Relaxed structures: IrCoZn6

In IrCoZn6, one Zn atom in 24 (site 1 of 4) was replaced by Mg or Ga. All runs used one cell of 32 atoms, in which the atoms and the lattice relaxed.

Mg substituting for Zn (site 1 of 4) in IrCoZn6 (Pmm2), 1 in 24, relaxed in r2SCAN:
{"group": "Imm2", "cell": {"a": 8.461, "b": 10.518, "c": 9.487}, "sites": [["Co", "4d", 0, 0.2446, 0.4989], ["Co", "4d", 0, 0.2507, 0.001], ["Ir", "4c", 0.2468, 0, 0.168], ["Ir", "4c", 0.2494, 0.5, 0.1692], ["Mg", "2b", 0, 0.5, 0.5063], ["Zn", "2a", 0, 0, 0.0065], ["Zn", "2a", 0, 0, 0.5069], ["Zn", "2b", 0, 0.5, 0.0085], ["Zn", "4d", 0, 0.1302, 0.7524], ["Zn", "4d", 0, 0.1305, 0.2545], ["Zn", "4d", 0, 0.3678, 0.2519], ["Zn", "4d", 0, 0.3704, 0.7562], ["Zn", "8e", 0.2461, 0.1283, 0.9135], ["Zn", "8e", 0.2482, 0.251, 0.6484], ["Zn", "8e", 0.249, 0.3752, 0.9155]]}

Ga substituting for Zn (site 1 of 4) in IrCoZn6 (Pmm2), 1 in 24, relaxed in r2SCAN:
{"group": "Imm2", "cell": {"a": 8.439, "b": 10.432, "c": 9.547}, "sites": [["Co", "4d", 0, 0.2501, 0.0009], ["Co", "4d", 0, 0.2559, 0.5003], ["Ga", "2b", 0, 0.5, 0.5144], ["Ir", "4c", 0.2483, 0.5, 0.6662], ["Ir", "4c", 0.2497, 0, 0.6658], ["Zn", "2a", 0, 0, 0.0085], ["Zn", "2a", 0, 0, 0.5062], ["Zn", "2b", 0, 0.5, 0.0076], ["Zn", "4d", 0, 0.1293, 0.7519], ["Zn", "4d", 0, 0.1301, 0.2542], ["Zn", "4d", 0, 0.3687, 0.7601], ["Zn", "4d", 0, 0.3707, 0.2536], ["Zn", "8e", 0.247, 0.1263, 0.9119], ["Zn", "8e", 0.2484, 0.1258, 0.4148], ["Zn", "8e", 0.2498, 0.2499, 0.1481]]}
